Relaxed structures: Hf2S

Biaxial strain was applied to Hf2S in the (0001) plane. Positive strain is tensile. The atoms and the rest of the lattice relaxed, so that the only stress is the imposed one.

Hf2S (P63/mmc), relaxed in rev-vdW-DF2 (VASP):
{"group": "P6_3/mmc", "cell": {"a": 3.361, "c": 11.753}, "sites": [["Hf", "4f", "1/3", "2/3", 0.1], ["S", "2b", 0, 0, 0.25]]}

Hf2S (P63/mmc), relaxed in MS-B86bl (VASP):
{"group": "P6_3/mmc", "cell": {"a": 3.367, "c": 11.74}, "sites": [["Hf", "4f", "1/3", "2/3", 0.1003], ["S", "2b", 0, 0, 0.25]]}

Hf2S (P63/mmc), relaxed in rSCAN (GPAW):
{"group": "P6_3/mmc", "cell": {"a": 3.38, "c": 11.725}, "sites": [["Hf", "4f", "1/3", "2/3", 0.1003], ["S", "2b", 0, 0, 0.25]]}

Hf2S (P63/mmc), -1.5% biaxial strain in the (0001) plane, relaxed in r2SCAN (our DFT code):
{"group": "P6_3/mmc", "cell": {"a": 3.331, "c": 11.859}, "sites": [["Hf", "4f", "1/3", "2/3", 0.0997], ["S", "2b", 0, 0, 0.25]]}

Hf2S (P63/mmc), -1.5% biaxial strain in the (0001) plane, relaxed in PBEsol (our DFT code):
{"group": "P6_3/mmc", "cell": {"a": 3.297, "c": 11.796}, "sites": [["Hf", "4f", "1/3", "2/3", 0.1008], ["S", "2b", 0, 0, 0.25]]}

Hf2S (P63/mmc), -1.5% biaxial strain in the (0001) plane, relaxed in rev-vdW-DF2 (VASP):
{"group": "P6_3/mmc", "cell": {"a": 3.31, "c": 11.885}, "sites": [["Hf", "4f", "1/3", "2/3", 0.0994], ["S", "2b", 0, 0, 0.25]]}

Hf2S (P63/mmc), -1.5% biaxial strain in the (0001) plane, relaxed in MS-B86bl (VASP):
{"group": "P6_3/mmc", "cell": {"a": 3.317, "c": 11.867}, "sites": [["Hf", "4f", "1/3", "2/3", 0.0997], ["S", "2b", 0, 0, 0.25]]}

Hf2S (P63/mmc), -1.5% biaxial strain in the (0001) plane, relaxed in rSCAN (GPAW):
{"group": "P6_3/mmc", "cell": {"a": 3.329, "c": 11.846}, "sites": [["Hf", "4f", "1/3", "2/3", 0.0998], ["S", "2b", 0, 0, 0.25]]}

Hf2S (P63/mmc), -1.5% biaxial strain in the (0001) plane, relaxed in HSE06 (our DFT code):
{"group": "P6_3/mmc", "cell": {"a": 3.329, "c": 11.865}, "sites": [["Hf", "4f", "1/3", "2/3", 0.1001], ["S", "2b", 0, 0, 0.25]]}

Hf2S (P63/mmc), -0.75% biaxial strain in the (0001) plane, relaxed in r2SCAN (our DFT code):
{"group": "P6_3/mmc", "cell": {"a": 3.357, "c": 11.797}, "sites": [["Hf", "4f", "1/3", "2/3", 0.1], ["S", "2b", 0, 0, 0.25]]}

Hf2S (P63/mmc), -0.75% biaxial strain in the (0001) plane, relaxed in PBEsol (our DFT code):
{"group": "P6_3/mmc", "cell": {"a": 3.322, "c": 11.728}, "sites": [["Hf", "4f", "1/3", "2/3", 0.1011], ["S", "2b", 0, 0, 0.25]]}

Hf2S (P63/mmc), -0.75% biaxial strain in the (0001) plane, relaxed in rev-vdW-DF2 (VASP):
{"group": "P6_3/mmc", "cell": {"a": 3.336, "c": 11.819}, "sites": [["Hf", "4f", "1/3", "2/3", 0.0997], ["S", "2b", 0, 0, 0.25]]}

Hf2S (P63/mmc), -0.75% biaxial strain in the (0001) plane, relaxed in MS-B86bl (VASP):
{"group": "P6_3/mmc", "cell": {"a": 3.342, "c": 11.803}, "sites": [["Hf", "4f", "1/3", "2/3", 0.1001], ["S", "2b", 0, 0, 0.25]]}

Hf2S (P63/mmc), -0.75% biaxial strain in the (0001) plane, relaxed in rSCAN (GPAW):
{"group": "P6_3/mmc", "cell": {"a": 3.354, "c": 11.784}, "sites": [["Hf", "4f", "1/3", "2/3", 0.1001], ["S", "2b", 0, 0, 0.25]]}

Hf2S (P63/mmc), -0.75% biaxial strain in the (0001) plane, relaxed in HSE06 (our DFT code):
{"group": "P6_3/mmc", "cell": {"a": 3.354, "c": 11.81}, "sites": [["Hf", "4f", "1/3", "2/3", 0.1004], ["S", "2b", 0, 0, 0.25]]}

Hf2S (P63/mmc), +0.75% biaxial strain in the (0001) plane, relaxed in r2SCAN (our DFT code):
{"group": "P6_3/mmc", "cell": {"a": 3.407, "c": 11.683}, "sites": [["Hf", "4f", "1/3", "2/3", 0.1004], ["S", "2b", 0, 0, 0.25]]}

Hf2S (P63/mmc), +0.75% biaxial strain in the (0001) plane, relaxed in PBEsol (our DFT code):
{"group": "P6_3/mmc", "cell": {"a": 3.372, "c": 11.6}, "sites": [["Hf", "4f", "1/3", "2/3", 0.1017], ["S", "2b", 0, 0, 0.25]]}

Hf2S (P63/mmc), +0.75% biaxial strain in the (0001) plane, relaxed in rev-vdW-DF2 (VASP):
{"group": "P6_3/mmc", "cell": {"a": 3.386, "c": 11.689}, "sites": [["Hf", "4f", "1/3", "2/3", 0.1002], ["S", "2b", 0, 0, 0.25]]}

Hf2S (P63/mmc), +0.75% biaxial strain in the (0001) plane, relaxed in MS-B86bl (VASP):
{"group": "P6_3/mmc", "cell": {"a": 3.393, "c": 11.681}, "sites": [["Hf", "4f", "1/3", "2/3", 0.1006], ["S", "2b", 0, 0, 0.25]]}

Hf2S (P63/mmc), +0.75% biaxial strain in the (0001) plane, relaxed in rSCAN (GPAW):
{"group": "P6_3/mmc", "cell": {"a": 3.405, "c": 11.669}, "sites": [["Hf", "4f", "1/3", "2/3", 0.1005], ["S", "2b", 0, 0, 0.25]]}

Hf2S (P63/mmc), +0.75% biaxial strain in the (0001) plane, relaxed in HSE06 (our DFT code):
{"group": "P6_3/mmc", "cell": {"a": 3.405, "c": 11.704}, "sites": [["Hf", "4f", "1/3", "2/3", 0.1008], ["S", "2b", 0, 0, 0.25]]}

Hf2S (P63/mmc), +1.5% biaxial strain in the (0001) plane, relaxed in r2SCAN (our DFT code):
{"group": "P6_3/mmc", "cell": {"a": 3.433, "c": 11.63}, "sites": [["Hf", "4f", "1/3", "2/3", 0.1006], ["S", "2b", 0, 0, 0.25]]}

Hf2S (P63/mmc), +1.5% biaxial strain in the (0001) plane, relaxed in PBEsol (our DFT code):
{"group": "P6_3/mmc", "cell": {"a": 3.397, "c": 11.542}, "sites": [["Hf", "4f", "1/3", "2/3", 0.1019], ["S", "2b", 0, 0, 0.25]]}

Hf2S (P63/mmc), +1.5% biaxial strain in the (0001) plane, relaxed in rev-vdW-DF2 (VASP):
{"group": "P6_3/mmc", "cell": {"a": 3.411, "c": 11.629}, "sites": [["Hf", "4f", "1/3", "2/3", 0.1005], ["S", "2b", 0, 0, 0.25]]}

Hf2S (P63/mmc), +1.5% biaxial strain in the (0001) plane, relaxed in MS-B86bl (VASP):
{"group": "P6_3/mmc", "cell": {"a": 3.418, "c": 11.625}, "sites": [["Hf", "4f", "1/3", "2/3", 0.1007], ["S", "2b", 0, 0, 0.25]]}

Hf2S (P63/mmc), +1.5% biaxial strain in the (0001) plane, relaxed in rSCAN (GPAW):
{"group": "P6_3/mmc", "cell": {"a": 3.43, "c": 11.615}, "sites": [["Hf", "4f", "1/3", "2/3", 0.1007], ["S", "2b", 0, 0, 0.25]]}

Hf2S (P63/mmc), +1.5% biaxial strain in the (0001) plane, relaxed in HSE06 (our DFT code):
{"group": "P6_3/mmc", "cell": {"a": 3.43, "c": 11.655}, "sites": [["Hf", "4f", "1/3", "2/3", 0.101], ["S", "2b", 0, 0, 0.25]]}

Hf2S (P63/mmc), +1.5% biaxial strain in the (0001) plane, other dimensions held, relaxed in r2SCAN (our DFT code):
{"group": "P6_3/mmc", "cell": {"a": 3.433, "c": 11.738}, "sites": [["Hf", "4f", "1/3", "2/3", 0.1004], ["S", "2b", 0, 0, 0.25]]}

Hf2S (P63/mmc), +1.5% biaxial strain in the (0001) plane, other dimensions held, relaxed in PBEsol (our DFT code):
{"group": "P6_3/mmc", "cell": {"a": 3.397, "c": 11.662}, "sites": [["Hf", "4f", "1/3", "2/3", 0.1017], ["S", "2b", 0, 0, 0.25]]}

Hf2S (P63/mmc), +1.5% biaxial strain in the (0001) plane, other dimensions held, relaxed in rev-vdW-DF2 (VASP):
{"group": "P6_3/mmc", "cell": {"a": 3.411, "c": 11.75}, "sites": [["Hf", "4f", "1/3", "2/3", 0.1002], ["S", "2b", 0, 0, 0.25]]}

Hf2S (P63/mmc), +1.5% biaxial strain in the (0001) plane, other dimensions held, relaxed in MS-B86bl (VASP):
{"group": "P6_3/mmc", "cell": {"a": 3.418, "c": 11.74}, "sites": [["Hf", "4f", "1/3", "2/3", 0.1005], ["S", "2b", 0, 0, 0.25]]}

Hf2S (P63/mmc), +1.5% biaxial strain in the (0001) plane, other dimensions held, relaxed in rSCAN (GPAW):
{"group": "P6_3/mmc", "cell": {"a": 3.43, "c": 11.725}, "sites": [["Hf", "4f", "1/3", "2/3", 0.1005], ["S", "2b", 0, 0, 0.25]]}

Hf2S (P63/mmc), +1.5% biaxial strain in the (0001) plane, other dimensions held, relaxed in HSE06 (our DFT code):
{"group": "P6_3/mmc", "cell": {"a": 3.43, "c": 11.756}, "sites": [["Hf", "4f", "1/3", "2/3", 0.1008], ["S", "2b", 0, 0, 0.25]]}
